Relaxed structures: SrCa5Pt3Li3

Hydrostatic pressure was applied to SrCa5Pt3Li3. The atoms and the lattice relaxed at each pressure.

SrCa5Pt3Li3 (Cm), at 0.5 GPa, relaxed in r2SCAN:
{"group": "Cm", "cell": {"a": 7.376, "b": 12.79, "c": 7.508, "beta": 109.29}, "sites": [["Ca", "2a", 0.3261, 0, 0.9983], ["Ca", "4b", 0.0051, 0.1662, 0.5152], ["Ca", "4b", 0.3356, 0.3302, 0.9984], ["Li", "2a", 0.0844, 0, 0.2534], ["Li", "4b", 0.0843, 0.335, 0.253], ["Pt", "2a", 0.251, 0.5, 0.2447], ["Pt", "4b", 0.2503, 0.1683, 0.2559], ["Sr", "2a", 0.0144, 0.5, 0.5385]]}

SrCa5Pt3Li3 (Cm), at 0.5 GPa, relaxed in PBEsol:
{"group": "Cm", "cell": {"a": 7.346, "b": 12.727, "c": 7.342, "beta": 109.59}, "sites": [["Ca", "2a", 0.3259, 0, 0.9975], ["Ca", "4b", 0.0052, 0.1662, 0.5163], ["Ca", "4b", 0.3354, 0.3301, 0.997], ["Li", "2a", 0.0845, 0, 0.2537], ["Li", "4b", 0.0844, 0.3349, 0.2533], ["Pt", "2a", 0.2506, 0.5, 0.244], ["Pt", "4b", 0.2505, 0.1681, 0.2559], ["Sr", "2a", 0.0145, 0.5, 0.5395]]}

SrCa5Pt3Li3 (Cm), at 0.5 GPa, relaxed in HSE06:
{"group": "Cm", "cell": {"a": 7.392, "b": 12.833, "c": 7.576, "beta": 109.19}, "sites": [["Ca", "2a", 0.3264, 0, 0.9976], ["Ca", "4b", 0.0055, 0.1663, 0.5159], ["Ca", "4b", 0.335, 0.3305, 0.9979], ["Li", "2a", 0.0843, 0, 0.2537], ["Li", "4b", 0.0846, 0.3347, 0.2533], ["Pt", "2a", 0.251, 0.5, 0.2463], ["Pt", "4b", 0.2503, 0.168, 0.2555], ["Sr", "2a", 0.014, 0.5, 0.5371]]}

SrCa5Pt3Li3 (Cm), at 1 GPa, relaxed in r2SCAN:
{"group": "Cm", "cell": {"a": 7.35, "b": 12.743, "c": 7.423, "beta": 109.43}, "sites": [["Ca", "2a", 0.3247, 0, 0.9958], ["Ca", "4b", 0.0058, 0.1662, 0.518], ["Ca", "4b", 0.3352, 0.3299, 0.9959], ["Li", "2a", 0.0843, 0, 0.2533], ["Li", "4b", 0.0843, 0.3351, 0.2528], ["Pt", "2a", 0.2506, 0.5, 0.2434], ["Pt", "4b", 0.2505, 0.1683, 0.2564], ["Sr", "2a", 0.0154, 0.5, 0.5412]]}

SrCa5Pt3Li3 (Cm), at 1 GPa, relaxed in PBEsol:
{"group": "Cm", "cell": {"a": 7.321, "b": 12.685, "c": 7.255, "beta": 109.78}, "sites": [["Ca", "2a", 0.3424, 0, 0.0051], ["Ca", "4b", 0.1606, 0.3339, 0.4808], ["Ca", "4b", 0.3318, 0.3298, 0.0057], ["Li", "2a", 0.0824, 0.5, 0.7464], ["Li", "4b", 0.0822, 0.1651, 0.7468], ["Pt", "2a", 0.4167, 0.5, 0.7578], ["Pt", "4b", 0.416, 0.1681, 0.7435], ["Sr", "2a", 0.1509, 0, 0.4574]]}

SrCa5Pt3Li3 (Cm), at 1 GPa, relaxed in HSE06:
{"group": "Cm", "cell": {"a": 7.363, "b": 12.781, "c": 7.494, "beta": 109.33}, "sites": [["Ca", "2a", 0.3417, 0, 0.0049], ["Ca", "4b", 0.1603, 0.3338, 0.4813], ["Ca", "4b", 0.3321, 0.3302, 0.0047], ["Li", "2a", 0.0825, 0.5, 0.7463], ["Li", "4b", 0.0821, 0.1652, 0.7468], ["Pt", "2a", 0.4161, 0.5, 0.7551], ["Pt", "4b", 0.4162, 0.168, 0.744], ["Sr", "2a", 0.1516, 0, 0.4602]]}

SrCa5Pt3Li3 (Cm), at 2 GPa, relaxed in r2SCAN:
{"group": "Cm", "cell": {"a": 7.309, "b": 12.665, "c": 7.27, "beta": 109.74}, "sites": [["Ca", "2a", 0.322, 0, 0.9918], ["Ca", "4b", 0.0071, 0.166, 0.5224], ["Ca", "4b", 0.3346, 0.3291, 0.9917], ["Li", "2a", 0.0839, 0, 0.2529], ["Li", "4b", 0.0843, 0.3352, 0.2526], ["Pt", "2a", 0.2494, 0.5, 0.2401], ["Pt", "4b", 0.2509, 0.1682, 0.2575], ["Sr", "2a", 0.0175, 0.5, 0.5464]]}

SrCa5Pt3Li3 (Cm), at 2 GPa, relaxed in PBEsol:
{"group": "Cm", "cell": {"a": 7.278, "b": 12.609, "c": 7.108, "beta": 110.08}, "sites": [["Ca", "2a", 0.3452, 0, 0.0092], ["Ca", "4b", 0.1593, 0.3342, 0.4763], ["Ca", "4b", 0.3324, 0.3289, 0.0099], ["Li", "2a", 0.0828, 0.5, 0.7469], ["Li", "4b", 0.0821, 0.1649, 0.7468], ["Pt", "2a", 0.418, 0.5, 0.7616], ["Pt", "4b", 0.4155, 0.1681, 0.7422], ["Sr", "2a", 0.1487, 0, 0.452]]}

SrCa5Pt3Li3 (Cm), at 2 GPa, relaxed in HSE06:
{"group": "Cm", "cell": {"a": 7.317, "b": 12.694, "c": 7.344, "beta": 109.6}, "sites": [["Ca", "2a", 0.3442, 0, 0.009], ["Ca", "4b", 0.1591, 0.334, 0.4768], ["Ca", "4b", 0.3328, 0.3295, 0.0088], ["Li", "2a", 0.0829, 0.5, 0.7466], ["Li", "4b", 0.082, 0.1651, 0.7471], ["Pt", "2a", 0.4171, 0.5, 0.7578], ["Pt", "4b", 0.4158, 0.168, 0.743], ["Sr", "2a", 0.1497, 0, 0.4555]]}
